Relaxed structures: CoNi6Cu

One point defect at a time was put into CoNi6Cu: Co-on-Ni antisite (next to 4 Co and 8 Ni); Cu-on-Ni antisite (next to 4 Co and 8 Ni). The perfect cell has 32 atoms. Its lattice was held, and the atoms relaxed.

A neutral Co-on-Ni antisite (next to 4 Co and 8 Ni) in CoNi6Cu (P4/mmm), 32-atom cell, spin-polarized, relaxed in r2SCAN:
{"group": "I4/mmm", "cell": {"a": 6.984, "c": 13.952}, "sites": [["Co", "2b", 0, 0, 0.5], ["Co", "8h", 0.2484, 0.2484, 0.5], ["Cu", "8f", 0.25, 0.25, 0.25], ["Ni", "2a", 0, 0, 0], ["Ni", "4c", 0, 0.5, 0], ["Ni", "4d", 0, 0.5, 0.25], ["Ni", "4e", 0, 0, 0.2494], ["Ni", "16n", 0, 0.2501, 0.1232], ["Ni", "16n", 0, 0.2502, 0.3766]]}

A neutral Co-on-Ni antisite (next to 4 Co and 8 Ni) in CoNi6Cu (P4/mmm), 32-atom cell, spin-polarized, relaxed in PBEsol:
{"group": "I4/mmm", "cell": {"a": 6.951, "c": 13.899}, "sites": [["Co", "2a", 0, 0, 0], ["Co", "8h", 0.2489, 0.2489, 0], ["Cu", "8f", 0.25, 0.25, 0.25], ["Ni", "2b", 0, 0, 0.5], ["Ni", "4c", 0, 0.5, 0], ["Ni", "4d", 0, 0.5, 0.25], ["Ni", "4e", 0, 0, 0.2504], ["Ni", "16n", 0, 0.2499, 0.1229], ["Ni", "16n", 0, 0.2501, 0.377]]}

A neutral Co-on-Ni antisite (next to 4 Co and 8 Ni) in CoNi6Cu (P4/mmm), 32-atom cell, spin-polarized, relaxed in r2SCAN+rVV10:
{"group": "I4/mmm", "cell": {"a": 6.958, "c": 13.903}, "sites": [["Co", "2a", 0, 0, 0], ["Co", "8h", 0.2485, 0.2485, 0], ["Cu", "8f", 0.25, 0.25, 0.25], ["Ni", "2b", 0, 0, 0.5], ["Ni", "4c", 0, 0.5, 0], ["Ni", "4d", 0, 0.5, 0.25], ["Ni", "4e", 0, 0, 0.2506], ["Ni", "16n", 0, 0.25, 0.3767], ["Ni", "16n", 0, 0.2502, 0.1235]]}

A neutral Cu-on-Ni antisite (next to 4 Co and 8 Ni) in CoNi6Cu (P4/mmm), 32-atom cell, spin-polarized, relaxed in r2SCAN:
{"group": "I4/mmm", "cell": {"a": 6.984, "c": 13.952}, "sites": [["Co", "8h", 0.2478, 0.2478, 0], ["Cu", "2b", 0, 0, 0.5], ["Cu", "8f", 0.25, 0.25, 0.25], ["Ni", "2a", 0, 0, 0], ["Ni", "4c", 0, 0.5, 0], ["Ni", "4d", 0, 0.5, 0.25], ["Ni", "4e", 0, 0, 0.2505], ["Ni", "16n", 0, 0.2499, 0.1236], ["Ni", "16n", 0, 0.2507, 0.3764]]}

A neutral Cu-on-Ni antisite (next to 4 Co and 8 Ni) in CoNi6Cu (P4/mmm), 32-atom cell, spin-polarized, relaxed in PBEsol:
{"group": "I4/mmm", "cell": {"a": 6.951, "c": 13.899}, "sites": [["Co", "8h", 0.2477, 0.2477, 0.5], ["Cu", "2a", 0, 0, 0], ["Cu", "8f", 0.25, 0.25, 0.25], ["Ni", "2b", 0, 0, 0.5], ["Ni", "4c", 0, 0.5, 0], ["Ni", "4d", 0, 0.5, 0.25], ["Ni", "4e", 0, 0, 0.2496], ["Ni", "16n", 0, 0.25, 0.3766], ["Ni", "16n", 0, 0.2507, 0.1234]]}

A neutral Cu-on-Ni antisite (next to 4 Co and 8 Ni) in CoNi6Cu (P4/mmm), 32-atom cell, spin-polarized, relaxed in r2SCAN+rVV10:
{"group": "I4/mmm", "cell": {"a": 6.958, "c": 13.903}, "sites": [["Co", "8h", 0.2479, 0.2479, 0.5], ["Cu", "2a", 0, 0, 0], ["Cu", "8f", 0.25, 0.25, 0.25], ["Ni", "2b", 0, 0, 0.5], ["Ni", "4c", 0, 0.5, 0], ["Ni", "4d", 0, 0.5, 0.25], ["Ni", "4e", 0, 0, 0.2495], ["Ni", "16n", 0, 0.2499, 0.3764], ["Ni", "16n", 0, 0.2507, 0.1237]]}
